Computed properties of KHI2 (C2/c)

KHI2 was derived from CsHI2 (C2/c) by replacing Cs by K.

Method
We optimised the atoms and lattice with plane-wave r2SCAN+rVV10 in our DFT code, keeping the symmetry. We then ran the hybrid HSE06 (VASP) and TASK (VASP) on the result. For comparison we relaxed it with rVV10 (our DFT code).

Computing times, on virtual CPUs of a shared AMD EPYC server
Method | k-points | One run
r2SCAN+rVV10 (our DFT code) | 5×5×3 | 57 s on 1 CPU
rVV10 (our DFT code) | 5×5×3 | 40 s on 1 CPU
LAK (VASP) | 5×5×3 | not given
TASK (VASP) | 5×5×3 | not given
DD-r2SCANH (VASP) | 3×3×2 | not given
HSE06 (VASP) | 3×3×2 | not given
HSE06+BSE (VASP) | 4×4×2 | not given
One run is the wall time to compute the 8-atom cell from scratch, at fixed geometry with those k-points, plus any analysis of its bands, orbitals and charges, which differs between methods. One run of DD-r2SCANH (VASP) leaves out the run for its permittivity. The time of a method with +BSE in its name includes its semilocal bands and screening, but not the run whose gap it borrows.

Spin-orbit coupling is left out of the properties listed below, though the crystal holds I. The formation energy's elemental references include the I2 molecule. TASK is a meta-GGA for band gaps, whose exchange depends strongly on the kinetic energy density, with LDA correlation.

Properties
Property | Method and value
Band gap (eV) | r2SCAN+rVV10 gives 4.22, HSE06 gives 4.69, rVV10 gives 3.29, TASK gives 5.11
Formation energy (eV/atom) | r2SCAN+rVV10 gives −0.990, rVV10 gives −0.936
Volume per atom (Å³) | r2SCAN+rVV10 gives 37.47, rVV10 gives 37.17
Bulk modulus (GPa) | rVV10 gives 11
Harmonic-mean electron mass (m_e) | r2SCAN+rVV10 gives 0.501, rVV10 gives 0.332
Harmonic-mean hole mass (m_e) | r2SCAN+rVV10 gives 0.75, rVV10 gives 0.68, TASK gives 0.84
Shear modulus (GPa) | rVV10 gives 3

In r2SCAN+rVV10 the gap is indirect; the valence edge is mainly I p; the conduction edge is mainly K s and I s. LDA in the program VASP disagrees on the volume per atom, giving 34.37 Å³. Excitons were added by the Bethe-Salpeter equation (HSE06+BSE, in VASP), on PBEsol bands moved rigidly to the gap of HSE06. In tests, such excitons' binding energies lay up to 35% above those of published calculations. The ions are held still. In a polar crystal their screening weakens the real binding, at times severalfold if it is well under 1 eV. The equation's k-mesh and limited bands can put its refractive index 5% off, or 10% near the absorption edge. HSE06's gap is often 1 to 3 eV too narrow in a wide-gap crystal, and about 1 eV in a thin film, which puts the excitons too low by as much, and an index up to 15% too high. In HSE06+BSE, the lowest direct exciton's binding energy is 1.27 eV, the lowest bright exciton's energy is 3.83 eV and the mean refractive index at 589 nm is 2.14. The binding energy counts from the smallest direct gap, and that exciton is dark or weak.

Stability
At 0 K, r2SCAN+rVV10 finds a vibration that is very soft or unstable.

Structure
data_KHI2
_symmetry_space_group_name_H-M 'C2/c'
_symmetry_Int_Tables_number 15
_cell_length_a 10.803
_cell_length_b 5.922
_cell_length_c 10.369
_cell_angle_alpha 90
_cell_angle_beta 115.34
_cell_angle_gamma 90
loop_
_atom_site_label
_atom_site_fract_x
_atom_site_fract_y
_atom_site_fract_z
H1 0 0 0
I1 0.1229 0.2262 0.6191
K1 0.25 0.25 0